Hexagonal Ti2AlN3 from first principles

Ti2AlN3 was derived from In2AlN3 (P63mc; itself made from InN by substitution) by replacing In by Ti.

Method
PBE: plane-wave DFT (our DFT code), gave the structure
MACE-MPA-0: machine-learned potential, relaxed for itself
LAK: meta-GGA DFT (VASP), at the PBE geometry

Computing times, on virtual CPUs of a shared Intel Xeon (Granite Rapids) server
Method | k-points | One run
PBE (our DFT code) | 11×11×2 | 52 s on 1 CPU
LAK (VASP) | 11×11×2 | not given
HSE06 (our DFT code) | 6×6×1 | 81 s on 1 CPU
MACE-MPA-0 | n/a | under 1 s on 1 CPU
One run is the wall time to compute the 12-atom cell from scratch, at fixed geometry with those k-points, plus any analysis of its bands, orbitals and charges, which differs between methods.

The density of states is a broadened average over interpolated bands, and can be 20% or more from the value at the Fermi level itself.

Structure
The crystal is hexagonal (P63mc). Its primitive cell in extended XYZ format, in Å:
12
Lattice="3.2103 0 0 -1.6052 2.7802 0 0 0 15.7772" pbc="T T T"
N 1.605 0.927 4.652
N 0 1.853 1.901
N 1.605 0.927 9.789
N 0 1.853 7.331
N 1.605 0.927 15.22
N 0 1.853 12.541
Al 0 1.853 15.757
Al 1.605 0.927 7.868
Ti 1.605 0.927 2.645
Ti 0 1.853 5.265
Ti 1.605 0.927 13.153
Ti 0 1.853 10.533

Stability
At 0 K, PBE finds no imaginary vibration at the zone centre.

Properties
Property | PBE | MACE-MPA-0 | LAK
Formation energy (eV/atom) | −1.274 | −1.389 | n/a
Volume per atom (Å³) | 11.73 | 11.47 | n/a
Bulk modulus (GPa) | 191 | 191 | n/a
Density of states within 0.4 eV of E_F (states/eV per atom) | 0.42 | n/a | 0.37
Shear modulus (GPa) | 78 | 66 | n/a
Highest phonon at Γ (cm⁻¹) | 693 | 572 | n/a

It has no band gap in PBE, and the states at the Fermi level are mainly Ti d.